Computed properties of BaRu2TiO6 (R3)

This crystal was modelled from BaFe2TiO6 (R32; itself made from LaAlO3 by substitution) by replacing Fe by Ru.

Structure relaxed by PBE in the program VASP. Relaxed separately: the machine-learned potential SevenNet-0.

Computing times, on virtual CPUs of a shared server
Method | k-points | One run
PBE (VASP) | 7×7×7 | 4.8 min on 4 CPUs
SevenNet-0 | n/a | under 1 s on 1 CPU
One run is the wall time to compute the 10-atom cell from scratch, at fixed geometry with those k-points, plus any analysis of its bands, orbitals and charges, which differs between methods.

The density of states is a broadened average over interpolated bands, and can be 20% or more from the value at the Fermi level itself. PBE often misses the gap of magnetic compounds like this one. The spins were started antiparallel, and another order may lie lower.

The crystal is trigonal (R3). Its primitive cell in extended XYZ format, in Å:
10
Lattice="0 3.1423 -4.8106 2.7213 -1.5712 -4.8106 -2.7213 -1.5712 -4.8106" pbc="T T T"
O 1.719 -0.045 -9.633
O -0.898 -1.466 -9.633
O -0.821 1.511 -9.633
O 1.36 2.065 -7.493
O -2.468 0.145 -7.493
O 1.109 -2.21 -7.493
Ti 0 0 -13.729
Ru 0 0 -3.683
Ru 0 0 -10.787
Ba 0 0 -7.013

Property | Method and value
Formation energy (eV/atom) | PBE gives −1.733
Spin moment per atom (μB) | PBE gives 0.01
Volume per atom (Å³) | PBE gives 12.34, SevenNet-0 gives 12.41
Bulk modulus (GPa) | SevenNet-0 gives 152
Density of states at E_F (states/eV per atom) | PBE gives 1.03

It has no band gap in PBE, and the states at the Fermi level are mainly Ru d and O p.

At 0 K, SevenNet-0 finds no imaginary vibration in a supercell of 80 atoms.